Relaxed structures: TaRuFeIn

In TaRuFeIn, every Ta atom was replaced by V or Nb. Each began in the structure of TaRuFeIn, and the atoms and the lattice relaxed within its symmetry.

TaRuFeIn (F-43m), relaxed in AM05 (VASP):
{"group": "F-43m", "cell": {"a": 6.181}, "sites": [["Fe", "4c", 0.25, 0.25, 0.25], ["In", "4b", 0, 0, 0.5], ["Ru", "4d", 0.25, 0.25, 0.75], ["Ta", "4a", 0, 0, 0]]}

TaRuFeIn (F-43m), relaxed in vdW-DF3-opt2 (Quantum ESPRESSO):
{"group": "F-43m", "cell": {"a": 6.212}, "sites": [["Fe", "4c", 0.25, 0.25, 0.25], ["In", "4b", 0, 0, 0.5], ["Ru", "4d", 0.25, 0.25, 0.75], ["Ta", "4a", 0, 0, 0]]}

TaRuFeIn (F-43m), relaxed in LAK (VASP):
{"group": "F-43m", "cell": {"a": 6.314}, "sites": [["Fe", "4c", 0.25, 0.25, 0.25], ["In", "4b", 0, 0, 0.5], ["Ru", "4d", 0.25, 0.25, 0.75], ["Ta", "4a", 0, 0, 0]]}

TaRuFeIn (F-43m), relaxed in HSE12s (our DFT code):
{"group": "F-43m", "cell": {"a": 6.215}, "sites": [["Fe", "4c", 0.25, 0.25, 0.25], ["In", "4b", 0, 0, 0.5], ["Ru", "4d", 0.25, 0.25, 0.75], ["Ta", "4a", 0, 0, 0]]}

VRuFeIn (F-43m), relaxed in PBEsol (our DFT code):
{"group": "F-43m", "cell": {"a": 6.038}, "sites": [["Fe", "4c", 0.25, 0.25, 0.25], ["In", "4b", 0, 0, 0.5], ["Ru", "4d", 0.25, 0.25, 0.75], ["V", "4a", 0, 0, 0]]}

VRuFeIn (F-43m), relaxed in LAK (VASP) (doubtful: a missing or small moment may come from starting with too little spin, or none):
{"group": "F-43m", "cell": {"a": 6.16}, "sites": [["Fe", "4c", 0.25, 0.25, 0.25], ["In", "4b", 0, 0, 0.5], ["Ru", "4d", 0.25, 0.25, 0.75], ["V", "4a", 0, 0, 0]]}

VRuFeIn (F-43m), relaxed in HSE06 (our DFT code):
{"group": "F-43m", "cell": {"a": 6.055}, "sites": [["Fe", "4c", 0.25, 0.25, 0.25], ["In", "4b", 0, 0, 0.5], ["Ru", "4d", 0.25, 0.25, 0.75], ["V", "4a", 0, 0, 0]]}

VRuFeIn (F-43m), relaxed in HSE12s (our DFT code):
{"group": "F-43m", "cell": {"a": 6.063}, "sites": [["Fe", "4c", 0.25, 0.25, 0.25], ["In", "4b", 0, 0, 0.5], ["Ru", "4d", 0.25, 0.25, 0.75], ["V", "4a", 0, 0, 0]]}

NbRuFeIn (F-43m), relaxed in PBEsol (our DFT code):
{"group": "F-43m", "cell": {"a": 6.195}, "sites": [["Fe", "4c", 0.25, 0.25, 0.25], ["In", "4b", 0, 0, 0.5], ["Nb", "4a", 0, 0, 0], ["Ru", "4d", 0.25, 0.25, 0.75]]}

NbRuFeIn (F-43m), relaxed in AM05 (VASP):
{"group": "F-43m", "cell": {"a": 6.186}, "sites": [["Fe", "4c", 0.25, 0.25, 0.25], ["In", "4b", 0, 0, 0.5], ["Nb", "4a", 0, 0, 0], ["Ru", "4d", 0.25, 0.25, 0.75]]}

NbRuFeIn (F-43m), relaxed in vdW-DF3-opt2 (Quantum ESPRESSO):
{"group": "F-43m", "cell": {"a": 6.219}, "sites": [["Fe", "4c", 0.25, 0.25, 0.25], ["In", "4b", 0, 0, 0.5], ["Nb", "4a", 0, 0, 0], ["Ru", "4d", 0.25, 0.25, 0.75]]}

NbRuFeIn (F-43m), relaxed in LAK (VASP):
{"group": "F-43m", "cell": {"a": 6.346}, "sites": [["Fe", "4c", 0.25, 0.25, 0.25], ["In", "4b", 0, 0, 0.5], ["Nb", "4a", 0, 0, 0], ["Ru", "4d", 0.25, 0.25, 0.75]]}

NbRuFeIn (F-43m), relaxed in HSE06 (our DFT code):
{"group": "F-43m", "cell": {"a": 6.216}, "sites": [["Fe", "4c", 0.25, 0.25, 0.25], ["In", "4b", 0, 0, 0.5], ["Nb", "4a", 0, 0, 0], ["Ru", "4d", 0.25, 0.25, 0.75]]}

NbRuFeIn (F-43m), relaxed in HSE12s (our DFT code):
{"group": "F-43m", "cell": {"a": 6.222}, "sites": [["Fe", "4c", 0.25, 0.25, 0.25], ["In", "4b", 0, 0, 0.5], ["Nb", "4a", 0, 0, 0], ["Ru", "4d", 0.25, 0.25, 0.75]]}

VRuFeIn (F-43m), held on the lattice of TaRuFeIn, spin-polarized, relaxed in r2SCAN (our DFT code) (doubtful):
{"group": "F-43m", "cell": {"a": 6.219}, "sites": [["Fe", "4c", 0.25, 0.25, 0.25], ["In", "4b", 0, 0, 0.5], ["Ru", "4d", 0.25, 0.25, 0.75], ["V", "4a", 0, 0, 0]]}

VRuFeIn (F-43m), held on the lattice of TaRuFeIn, spin-polarized, relaxed in PBEsol (our DFT code):
{"group": "F-43m", "cell": {"a": 6.189}, "sites": [["Fe", "4c", 0.25, 0.25, 0.25], ["In", "4b", 0, 0, 0.5], ["Ru", "4d", 0.25, 0.25, 0.75], ["V", "4a", 0, 0, 0]]}

VRuFeIn (F-43m), held on the lattice of TaRuFeIn, spin-polarized, relaxed in LAK (VASP) (doubtful):
{"group": "F-43m", "cell": {"a": 6.315}, "sites": [["Fe", "4c", 0.25, 0.25, 0.25], ["In", "4b", 0, 0, 0.5], ["Ru", "4d", 0.25, 0.25, 0.75], ["V", "4a", 0, 0, 0]]}
